Relaxed structures: YAuGa6

One point defect at a time was put into YAuGa6: Y-on-Ga antisite (next to 5 Ga); Au vacancy; C interstitial. The perfect cell has 32 atoms. Its lattice was held, and the atoms relaxed.

YAuGa6 (P4/mmm), relaxed in r2SCAN:
{"group": "P4/mmm", "cell": {"a": 4.474, "c": 7.641}, "sites": [["Au", "1b", 0, 0, 0.5], ["Ga", "2h", 0.5, 0.5, 0.1559], ["Ga", "4i", 0, 0.5, 0.3196], ["Y", "1a", 0, 0, 0]]}

YAuGa6 (P4/mmm), relaxed in PBEsol:
{"group": "P4/mmm", "cell": {"a": 4.447, "c": 7.624}, "sites": [["Au", "1b", 0, 0, 0.5], ["Ga", "2h", 0.5, 0.5, 0.1553], ["Ga", "4i", 0, 0.5, 0.3186], ["Y", "1a", 0, 0, 0]]}

YAuGa6 (P4/mmm), relaxed in r2SCAN+SOC:
{"group": "P4/mmm", "cell": {"a": 4.464, "c": 7.65}, "sites": [["Au", "1b", 0, 0, 0.5], ["Ga", "2h", 0.5, 0.5, 0.1556], ["Ga", "4i", 0, 0.5, 0.3199], ["Y", "1a", 0, 0, 0]]}

A neutral Y-on-Ga antisite (next to 5 Ga) in YAuGa6 (P4/mmm), 32-atom cell, relaxed in r2SCAN:
{"group": "I4mm", "cell": {"a": 8.947, "c": 15.282}, "sites": [["Au", "8c", 0.2432, 0.2432, 0.9949], ["Ga", "2a", 0, 0, 0.2309], ["Ga", "2a", 0, 0, 0.6609], ["Ga", "2a", 0, 0, 0.8178], ["Ga", "4b", 0, 0.5, 0.1544], ["Ga", "4b", 0, 0.5, 0.3067], ["Ga", "8d", 0, 0.2192, 0.0963], ["Ga", "8d", 0, 0.2533, 0.9016], ["Ga", "8d", 0, 0.2563, 0.5834], ["Ga", "8d", 0, 0.2902, 0.4019], ["Y", "2a", 0, 0, 0.4536], ["Y", "8c", 0.2486, 0.2486, 0.2505]]}

A neutral Y-on-Ga antisite (next to 5 Ga) in YAuGa6 (P4/mmm), 32-atom cell, relaxed in PBEsol:
{"group": "I4mm", "cell": {"a": 8.895, "c": 15.247}, "sites": [["Au", "8c", 0.2456, 0.2456, 0.9947], ["Ga", "2a", 0, 0, 0.2468], ["Ga", "2a", 0, 0, 0.6632], ["Ga", "2a", 0, 0, 0.8198], ["Ga", "4b", 0, 0.5, 0.1548], ["Ga", "4b", 0, 0.5, 0.3071], ["Ga", "8d", 0, 0.2163, 0.0976], ["Ga", "8d", 0, 0.2542, 0.9029], ["Ga", "8d", 0, 0.2586, 0.5833], ["Ga", "8d", 0, 0.2803, 0.3959], ["Y", "2a", 0, 0, 0.4654], ["Y", "8c", 0.2462, 0.2462, 0.7459]]}

A neutral Y-on-Ga antisite (next to 5 Ga) in YAuGa6 (P4/mmm), 32-atom cell, relaxed in r2SCAN+SOC:
{"group": "I4mm", "cell": {"a": 8.928, "c": 15.299}, "sites": [["Au", "8c", 0.2434, 0.2434, 0.9948], ["Ga", "2a", 0, 0, 0.2307], ["Ga", "2a", 0, 0, 0.661], ["Ga", "2a", 0, 0, 0.8175], ["Ga", "4b", 0, 0.5, 0.1548], ["Ga", "4b", 0, 0.5, 0.3068], ["Ga", "8d", 0, 0.2193, 0.0959], ["Ga", "8d", 0, 0.2529, 0.9019], ["Ga", "8d", 0, 0.2565, 0.5833], ["Ga", "8d", 0, 0.2902, 0.402], ["Y", "2a", 0, 0, 0.4539], ["Y", "8c", 0.2487, 0.2487, 0.2505]]}

A neutral Au vacancy in YAuGa6 (P4/mmm), 32-atom cell, relaxed in r2SCAN:
{"group": "I4/mmm", "cell": {"a": 8.947, "c": 15.282}, "sites": [["Au", "2b", 0, 0, 0.5], ["Au", "4c", 0, 0.5, 0], ["Ga", "16m", 0.2489, 0.2489, 0.1713], ["Ga", "16n", 0, 0.2274, 0.0834], ["Ga", "16n", 0, 0.2533, 0.4103], ["Y", "4d", 0, 0.5, 0.25], ["Y", "4e", 0, 0, 0.2517]]}

A neutral Au vacancy in YAuGa6 (P4/mmm), 32-atom cell, relaxed in PBEsol:
{"group": "I4/mmm", "cell": {"a": 8.895, "c": 15.247}, "sites": [["Au", "2b", 0, 0, 0.5], ["Au", "4c", 0, 0.5, 0], ["Ga", "16m", 0.2485, 0.2485, 0.1716], ["Ga", "16n", 0, 0.2273, 0.0836], ["Ga", "16n", 0, 0.2531, 0.4098], ["Y", "4d", 0, 0.5, 0.25], ["Y", "4e", 0, 0, 0.2527]]}

A neutral Au vacancy in YAuGa6 (P4/mmm), 32-atom cell, relaxed in r2SCAN+SOC:
{"group": "I4/mmm", "cell": {"a": 8.928, "c": 15.299}, "sites": [["Au", "2b", 0, 0, 0.5], ["Au", "4c", 0, 0.5, 0], ["Ga", "16m", 0.2489, 0.2489, 0.1715], ["Ga", "16n", 0, 0.2279, 0.0833], ["Ga", "16n", 0, 0.2532, 0.4104], ["Y", "4d", 0, 0.5, 0.25], ["Y", "4e", 0, 0, 0.2518]]}

A neutral C interstitial in YAuGa6 (P4/mmm), 32-atom cell, relaxed in r2SCAN:
{"group": "I4/mmm", "cell": {"a": 8.947, "c": 15.282}, "sites": [["Au", "8h", 0.2412, 0.2412, 0], ["C", "2b", 0, 0, 0.5], ["Ga", "4e", 0, 0, 0.1749], ["Ga", "4e", 0, 0, 0.3312], ["Ga", "8g", 0, 0.5, 0.1724], ["Ga", "16n", 0, 0.2478, 0.4134], ["Ga", "16n", 0, 0.2507, 0.0933], ["Y", "8f", 0.25, 0.25, 0.25]]}

A neutral C interstitial in YAuGa6 (P4/mmm), 32-atom cell, relaxed in PBEsol:
{"group": "I4/mmm", "cell": {"a": 8.895, "c": 15.247}, "sites": [["Au", "8h", 0.2421, 0.2421, 0], ["C", "2b", 0, 0, 0.5], ["Ga", "4e", 0, 0, 0.1743], ["Ga", "4e", 0, 0, 0.3303], ["Ga", "8g", 0, 0.5, 0.1726], ["Ga", "16n", 0, 0.2481, 0.4126], ["Ga", "16n", 0, 0.251, 0.0934], ["Y", "8f", 0.25, 0.25, 0.25]]}

A neutral C interstitial in YAuGa6 (P4/mmm), 32-atom cell, relaxed in r2SCAN+SOC:
{"group": "I4/mmm", "cell": {"a": 8.928, "c": 15.299}, "sites": [["Au", "8h", 0.2409, 0.2409, 0], ["C", "2b", 0, 0, 0.5], ["Ga", "4e", 0, 0, 0.1754], ["Ga", "4e", 0, 0, 0.3314], ["Ga", "8g", 0, 0.5, 0.1725], ["Ga", "16n", 0, 0.2478, 0.4137], ["Ga", "16n", 0, 0.2507, 0.0932], ["Y", "8f", 0.25, 0.25, 0.25]]}
